Crystal record: Mg3ZnSSeTe2 (Pm)

This crystal was built from Cd4SSeTe2 (Pm; itself made from Cd2SeTe by substitution) by replacing Cd by Mg, then rearranging the S and Te atoms into a pattern of space group Pm, then replacing 25% of the Mg by Zn in an ordered pattern.

PBEsol: plane-wave DFT (VASP), gave the structure
PBE0@PBE: hybrid DFT (GPAW), at the PBEsol geometry
PET-OMat-S: machine-learned potential, relaxed for itself

Computing times, on virtual CPUs of a shared server
Method | k-points | One run
PBEsol (VASP) | 4×6×4 | not given
PBE0@PBE (GPAW) | 2×3×2 | 2 min on 2 CPUs
PET-OMat-S | n/a | under 1 s on 1 CPU
One run is the wall time to compute the 8-atom cell from scratch, at fixed geometry with those k-points, plus any analysis of its bands, orbitals and charges, which differs between methods.

Spin-orbit coupling is left out of the properties listed below, though the crystal holds Te. The formation energy's elemental references include the S8 molecule.

The crystal is monoclinic (Pm). Its primitive cell in fractional coordinates:
a, b, c = 6.979, 4.239, 7.401 Å; α, β, γ = 90°, 90.74°, 90°
Te 0.1396 0.5 0.8437
Te 0.6247 0.5 0.5129
Se 0.1232 0 0.3239
Zn 0.5158 0.5 0.8546
Mg 0.966 0 0.0108
Mg 0.4904 0 0.3054
Mg 0.0219 0.5 0.4887
S 0.6144 0 0.9933

At 0 K, PET-OMat-S finds no imaginary vibration in a supercell of 16 atoms. Its PBEsol energy of mixing from Mg4SSeTe2 and Zn4SSeTe2 in the Pm structure is +32 meV/atom.

Property | Method and value
Band gap (eV) | PBEsol gives 1.23, PBE0@PBE gives 2.88
Formation energy (eV/atom) | PBEsol gives −0.890, PET-OMat-S gives −0.935
Volume per atom (Å³) | PBEsol gives 27.37, PET-OMat-S gives 28.45
Bulk modulus (GPa) | PET-OMat-S gives 42
Harmonic-mean electron mass (m_e) | PBEsol gives 0.190

In PBEsol the gap is nearly direct; the valence edge is mainly Te p; the conduction edge is mainly Zn s and S s.